Pb4Sn2S4TeSe (C2)

Pb4Sn2S4TeSe was built from Pb2SnS2Se (Imm2; itself made from PbS by substitution) by replacing 50% of the Se by Te in an ordered pattern.

GPAW relaxed the cell in PBEsol, with GPAW's PBE PAW data sets, plane waves to 550 eV, Gaussian smearing of 0.02 eV. A copy was also relaxed with the machine-learned potential PET-OMat-S and LAK (VASP).

Computing times, on virtual CPUs of a shared server
Method | k-points | One run
PBEsol (GPAW) | 5×5×4 | 5.5 min on 4 CPUs
LAK (VASP) | 5×5×4 | not given
PET-OMat-S | n/a | under 1 s on 1 CPU
One run is the wall time to compute the 12-atom cell from scratch, at fixed geometry with those k-points, plus any analysis of its bands, orbitals and charges, which differs between methods.

A machine-learned potential finds that this structure, once disturbed, distorts and gains at least 11 meV per atom. Spin-orbit coupling is left out of the properties listed below, though the crystal holds Pb and Te. The formation energy's elemental references include the S8 molecule.

Property | PBEsol | PET-OMat-S | LAK
Band gap (eV) | 0.00 | n/a | 1.07
Formation energy (eV/atom) | −0.459 | −0.462 | −0.581
Volume per atom (Å³) | 26.66 | 28.43 | 30.90

It has no band gap in PBEsol.

At 0 K, PET-OMat-S finds it unstable, with imaginary vibration at the zone centre (down to 102i cm⁻¹).

Monoclinic, C2 (No. 5), with a = 7.323 Å, b = 12.691 Å, c = 7.327 Å, β = 110.0°
S 2b (0, 0.2481, 1/2), 2a (0, 0.7570, 0), 2b (0, 0.5889, 1/2), 2a (0, 0.0808, 0)
Te 2b (0, 0.9118, 1/2)
Se 2a (0, 0.4097, 0)
Sn 4c (0.242, 0.2390, 0.247)
Pb 4c (0.242, 0.5943, 0.246), 4c (0.257, 0.9186, 0.242)

Sn has 4 S at 2.87 to 3.04, 1 Se at 2.99 and 1 Te at 3.07 Å.